Hexagonal AlVSe4 from first principles

This crystal was modelled from GaVSe4 (P-6m2; itself made from WSe2 by substitution) by replacing Ga by Al.

How was it computed?
We optimised the atoms and lattice with plane-wave PBE+D3(BJ) in VASP, keeping the symmetry. We then ran SCAN (VASP) on the result.

Computing times, on virtual CPUs of a shared server
Method | k-points | One run
PBE+D3(BJ) (VASP) | 12×12×3 | 2.9 min on 1 CPU
SCAN (VASP) | 12×12×3 | 15 min on 1 CPU
One run is the wall time to compute the 6-atom cell from scratch, at fixed geometry with those k-points, plus any analysis of its bands, orbitals and charges, which differs between methods.

A machine-learned potential finds that this structure, once disturbed, distorts and gains at least 104 meV per atom. The density of states is a broadened average over interpolated bands, and can be 20% or more from the value at the Fermi level itself. Bulk AlVSe4 was computed with parallel spins. At its relaxed geometry under PBE+D3(BJ), one antiparallel start ends about 60 meV per magnetic atom higher, and no other order was tried.

Where are the atoms?
data_AlVSe4
_symmetry_space_group_name_H-M 'P-6m2'
_symmetry_Int_Tables_number 187
_cell_length_a 3.368
_cell_length_b 3.368
_cell_length_c 12.3
_cell_angle_alpha 90
_cell_angle_beta 90
_cell_angle_gamma 120
loop_
_atom_site_label
_atom_site_fract_x
_atom_site_fract_y
_atom_site_fract_z
V1 0.6667 0.3333 0.5
Al1 0.3333 0.6667 0
Se1 0.3333 0.6667 0.3722
Se2 0.6667 0.3333 0.1338

What does the calculation predict?
Method | Formation energy (eV/atom) | Spin moment per atom (μB) | Volume per atom (Å³) | Density of states at E_F (states/eV per atom)
PBE+D3(BJ) | −0.506 | 0.15 | 20.14 | 0.50
SCAN | n/a | 0.16 | n/a | 0.34

It has no band gap in PBE+D3(BJ), and the states at the Fermi level are mainly Se p and V d.